Crystal record: Ta4GaC2P (P-6m2)

Ta4GaC2P was derived from Ta4InC2P (P-6m2) by replacing In by Ga.

Method
Structure relaxed by r2SCAN in our DFT code. Relaxed separately: the hybrid HSE06 (our DFT code) and PBEsol (our DFT code).

Computing times, on virtual CPUs of a shared AMD EPYC server
Method | k-points | One run
r2SCAN (our DFT code) | 14×14×3 | 44 s on 1 CPU
PBEsol (our DFT code) | 14×14×3 | 34 s on 1 CPU
MS-B86bl (VASP) | 14×14×3 | not given
LAK (VASP) | 14×14×3 | not given
HSE06 (our DFT code) | 11×11×3 | 68 s on 6 CPUs
HSEsol (our DFT code) | 11×11×3 | 66 s on 4 CPUs
One run is the wall time to compute the 8-atom cell from scratch, at fixed geometry with those k-points, plus any analysis of its bands, orbitals and charges, which differs between methods.

The formation energy's elemental references include diamond-cubic C and orthorhombic P. The resistivity is only the part that phonons cause in a perfect, ordered crystal, by the Boltzmann equation with harmonic phonons and no thermal expansion. In tests, half of 74 compounds measured 1.1 to 2 times r2SCAN's value, or 1.2 to 2.1 times PBEsol's, in part from their defects. A quarter measured more, carbides often several times as much, and a few about a third less than was computed. Spin-orbit coupling is left out, and can matter with Ta: in tests with Ta, W, Re, Ir and Pt, leaving it out put the resistivity 4 to 36% low. The mean over directions is the inverse of the mean conductivity, and is near a polycrystal's value. HSE06 tends to make a metal's bands too wide and its moments too large, so a GGA is often nearer to measurement.

Structure
The crystal is hexagonal (P-6m2). Its primitive cell in fractional coordinates:
a, b, c = 3.223, 3.223, 12.332 Å; α, β, γ = 90°, 90°, 120°
C 0.6667 0.3333 0.2613
C 0.6667 0.3333 0.7387
P 0.3333 0.6667 0.5
Ga 0 0 0
Ta 0 0 0.3594
Ta 0 0 0.6406
Ta 0.3333 0.6667 0.1695
Ta 0.3333 0.6667 0.8305

Properties
Method | Formation energy (eV/atom) | Volume per atom (Å³) | Resistivity from phonons at 300 K (mean over directions), in μΩ cm | Bulk modulus (GPa)
r2SCAN | −0.725 | 13.87 | 20.9 | n/a
HSE06 | −0.771 | 13.79 | n/a | 227
PBEsol | −0.717 | 13.64 | 19.7 | 226

It has no band gap in r2SCAN, and the states at the Fermi level are mainly Ta d. It has none in HSE06 or HSEsol either.

Stability
At 0 K, r2SCAN finds no imaginary vibration in a supercell of 400 atoms.